Cu4In3Bi (C2/c)

This crystal was modelled from Cu4Sn3Bi (Pmm2; itself made from SnCu by substitution) by replacing Sn by In, then rearranging the In and Bi atoms into a pattern of space group C2/c.

How was it computed?
We optimised the atoms and lattice with plane-wave r2SCAN in our DFT code, keeping the symmetry. We then ran the hybrid HSE06 (our DFT code) on the result. For comparison we relaxed it with the machine-learned potential PET-MAD-S 1.6.

Computing times, on virtual CPUs of a shared AMD EPYC server
Method | k-points | One run
r2SCAN (our DFT code) | 6×6×6 | 2.8 min on 2 CPUs
r2SCAN (VASP) | 6×6×6 | not given
r2SCAN+SOC (our DFT code) | 6×6×6 | 3.5 min on 8 CPUs
MVS (VASP) | 6×6×6 | not given
HSE06 (our DFT code) | 6×6×6 | 94 s on 16 CPUs
HSE12 (our DFT code) | 6×6×6 | 1.8 min on 16 CPUs
PET-MAD-S 1.6 | n/a | under 1 s on 1 CPU
One run is the wall time to compute the 16-atom cell from scratch, at fixed geometry with those k-points, plus any analysis of its bands, orbitals and charges, which differs between methods.

HSE06 tends to make a metal's bands too wide and its moments too large, so a GGA is often nearer to measurement. The density of states is a broadened average over interpolated bands, and can be 20% or more from the value at the Fermi level itself.

Where are the atoms?
The crystal is monoclinic (C2/c). Its primitive cell in fractional coordinates:
a, b, c = 6.578, 6.556, 8.357 Å; α, β, γ = 108.88°, 108.97°, 100.05°
Cu 0.3749 0.6224 0.0002
Cu 0.8796 0.1252 0.0007
Cu 0.1217 0.875 0.0007
Cu 0.6258 0.3773 0.0002
Cu 0.3742 0.6275 0.5057
Cu 0.8788 0.1303 0.5062
Cu 0.1321 0.8777 0.5057
Cu 0.6279 0.3754 0.5062
In 0.1649 0.1723 0.8357
In 0.6714 0.6628 0.8357
In 0.0828 0.5822 0.165
In 0.171 0.1704 0.3414
In 0.5824 0.0898 0.6707
In 0.0888 0.5803 0.6707
Bi 0.582 0.0814 0.1634
Bi 0.6718 0.6712 0.343

What is known of its stability?
At 0 K, PBEsol in our DFT code finds no imaginary vibration at the zone centre. In r2SCAN another ordering, of space group Cm, lies 4 meV/atom lower.

What does the calculation predict?
Formation energy (eV/atom): r2SCAN gives 0.033, PET-MAD-S 1.6 gives 0.040
Volume per atom (Å³): r2SCAN gives 19.15, PET-MAD-S 1.6 gives 19.16
Bulk modulus (GPa): PET-MAD-S 1.6 gives 78
Density of states within 0.4 eV of E_F (states/eV per atom): r2SCAN gives 0.34, HSE06 gives 0.30

It has no band gap in r2SCAN. It has none in HSE06 or HSE12 either.